Computed properties of Cd2Si2As3N (C2)

Cd2Si2As3N was built from CdSiAs2 (I-42d) by replacing 25% of the As by N in an ordered pattern.

The geometry is from PBEsol (our DFT code, 420 eV cutoff) under symmetry constraints. Single-point runs followed with the hybrid HSE06 (our DFT code) and MS-B86bl (VASP). Values from the machine-learned potential PET-OMat-S follow a separate relaxation.

Computing times, on virtual CPUs of a shared Intel Xeon server
Method | k-points | One run
PBEsol (our DFT code) | 8×8×8 | 3.3 min on 4 CPUs
MS-B86bl (VASP) | 8×8×8 | not given
r2SCAN (VASP) | 8×8×8 | not given
HISS (our DFT code) | 8×8×8 | 6.6 min on 12 CPUs
HSE06 (our DFT code) | 8×8×8 | 7.4 min on 12 CPUs
PET-OMat-S | n/a | under 1 s on 1 CPU
One run is the wall time to compute the 8-atom cell from scratch, at fixed geometry with those k-points, plus any analysis of its bands, orbitals and charges, which differs between methods.

MS-B86bl is a meta-GGA “made simple”, meant for molecules on metals. MS-B86bl typically makes a semiconductor's gap 0.8 eV too narrow.

Property | Method and value
Band gap (eV) | PBEsol gives 0.02, HSE06 gives 0.76, MS-B86bl gives 0.24
Formation energy (eV/atom) | PBEsol gives −0.147, PET-OMat-S gives −0.143
Volume per atom (Å³) | PBEsol gives 20.01, PET-OMat-S gives 20.96
Bulk modulus (GPa) | PET-OMat-S gives 70
Harmonic-mean electron mass (m_e) | HSE06 gives 0.136

The PBEsol gap is so narrow that the bands may be crossed or inverted. The hybrid HISS in our DFT code disagrees on the band gap, giving 1.10 eV.

At 0 K, PET-OMat-S finds no imaginary vibration in a supercell of 64 atoms. Its PBEsol energy of mixing from CdSiAs2 and CdSiN2 in the I-42d structure is +95 meV/atom.

The crystal is monoclinic (C2). Its primitive cell in fractional coordinates:
a, b, c = 6.308, 6.534, 6.308 Å; α, β, γ = 128.76°, 125.9°, 76.89°
Si 0.3019 0.7287 0.4958
Si 0.517 0.5213 0.0731
N 0.5539 0.625 0.4289
As 0.3835 0.8362 0.9718
As 0.1835 0.125 0.5585
As 0.8856 0.4138 0.0473
Cd 0.7261 0.2946 0.493
Cd 0.9484 0.9554 0.9316

Cd has 3 As at 2.58 to 2.73 and 1 N at 2.35 Å; Si has 3 As at 2.34 to 2.37 and 1 N at 1.76 Å.